Ba3PbSbSe2Br (Immm)

Ba3PbSbSe2Br was built from Ba4SbSe2Br (I4/mmm) by replacing 25% of the Ba by Pb in an ordered pattern.

How was it computed?
Our DFT code relaxed the cell in r2SCAN, with our DFT code's soft PAW datasets, plane waves to 500 eV, Gaussian smearing of 0.1 eV. A copy was also relaxed with PBEsol (our DFT code) and the machine-learned potential PET-OMAD-S.

Computing times, on virtual CPUs of a shared AMD EPYC server
Method | k-points | One run
r2SCAN (our DFT code) | 7×7×7 | 2.2 min on 1 CPU
PBEsol (our DFT code) | 7×7×7 | 68 s on 1 CPU
r2SCAN+rVV10 (VASP) | 7×7×7 | not given
HSE06 (our DFT code) | 7×7×7 | 59 s on 16 CPUs
PET-OMAD-S | n/a | under 1 s on 1 CPU
One run is the wall time to compute the 8-atom cell from scratch, at fixed geometry with those k-points, plus any analysis of its bands, orbitals and charges, which differs between methods.

A machine-learned potential finds that this structure, once disturbed, distorts and gains at least 10 meV per atom. The formation energy's elemental references include the Br2 molecule. The density of states is a broadened average over interpolated bands, and can be 20% or more from the value at the Fermi level itself.

Where are the atoms?
The crystal is orthorhombic (Immm). Its primitive cell in JSON:
{"lattice_angstrom": [[-3.3955, 3.2806, 6.7324], [3.3955, -3.2806, 6.7324], [3.3955, 3.2806, -6.7324]], "species": ["Se", "Se", "Br", "Sb", "Pb", "Ba", "Ba", "Ba"], "fractional": [[0.7466, 0.2466, 0.5], [0.2534, 0.7534, 0.5], [0.5, 0.5, 0.0], [0.0, 0.0, 0.0], [0.5, 0.0, 0.5], [0.0, 0.5, 0.5], [0.2478, 0.2478, 0.0], [0.7522, 0.7522, 0.0]]}

What does the calculation predict?
Formation energy (eV/atom): r2SCAN gives −1.697, PBEsol gives −1.451, PET-OMAD-S gives −1.423
Volume per atom (Å³): r2SCAN gives 37.50, PBEsol gives 35.76, PET-OMAD-S gives 35.90
Bulk modulus (GPa): PBEsol gives 36, PET-OMAD-S gives 34
Density of states within 0.4 eV of E_F (states/eV per atom): r2SCAN gives 0.11, PBEsol gives 0.15

It has no band gap in r2SCAN, and the states at the Fermi level are mainly Pb p and Sb p.

What is known of its stability?
At 0 K, r2SCAN finds it unstable, with imaginary vibration at the zone centre (down to 81i cm⁻¹).